Crystal record: Mg2RuIrZn2 (Amm2)

This crystal was derived from MgIrZn (Amm2) by making a 1 + 1 superlattice of Ir and Ru (100) planes (on the ordered crystal's own axes).

Method
Structure relaxed by PBEsol in the program VASP. Also run on that structure: r2SCAN (VASP) and MGGAC (VASP). Relaxed separately: the machine-learned potential PET-OMat-S.

Computing times, on virtual CPUs of a shared Intel Xeon server
Method | k-points | One run
PBEsol (VASP) | 11×8×11 | not given
r2SCAN (VASP) | 11×8×11 | not given
MGGAC (VASP) | 11×8×11 | not given
PET-OMat-S | n/a | under 1 s on 1 CPU
PBEsol+DMFT (w2dynamics) | 12×8×12 | 6.1 min on 8 CPUs
One run is the wall time to compute the 6-atom cell from scratch, at fixed geometry with those k-points, plus any analysis of its bands, orbitals and charges, which differs between methods. DMFT's k-points and times are for primitive cells, which can have fewer atoms, and one run covers its bands and all the iterations of its loop.

MGGAC is a meta-GGA whose exchange comes from a model hole and depends on the kinetic energy density alone. The density of states is a broadened average over interpolated bands, and can be 20% or more from the value at the Fermi level itself. The spins were started parallel, and another order may lie lower.

Structure
The crystal is orthorhombic (Amm2). Its primitive cell in fractional coordinates:
a, b, c = 2.995, 4.312, 6.913 Å; α, β, γ = 90°, 102.51°, 90°
Mg 0.0003 0 0.0005
Mg 0.2026 0.5 0.4053
Zn 0.6699 0 0.3398
Zn 0.8757 0.5 0.7514
Ru 0.3309 0 0.6617
Ir 0.5385 0.5 0.0771

Stability
At 0 K, PET-OMat-S finds it unstable, with imaginary vibration in a supercell of 24 atoms (down to 30i cm⁻¹).

Properties
Property | Method and value
Formation energy (eV/atom) | PBEsol gives −0.127, PET-OMat-S gives −0.164
Spin moment per atom (μB) | PBEsol gives 0.08, r2SCAN gives 0.12, MGGAC gives 0.13
Volume per atom (Å³) | PBEsol gives 14.53, PET-OMat-S gives 15.09
Bulk modulus (GPa) | PET-OMat-S gives 118
Density of states within 0.4 eV of E_F (states/eV per atom) | PBEsol gives 0.57, r2SCAN gives 0.42, MGGAC gives 0.38

It has no band gap in PBEsol, and the states at the Fermi level are mainly Ru d. Dynamical mean-field theory (PBEsol+DMFT in w2dynamics; U = 4.7 eV and J = 0.62 eV on Ru d) describes the paramagnet at 600 K. Such results depend on U and J. The paramagnet is a Fermi liquid. It has a mass enhancement of 1.3 and no large unscreened d moment.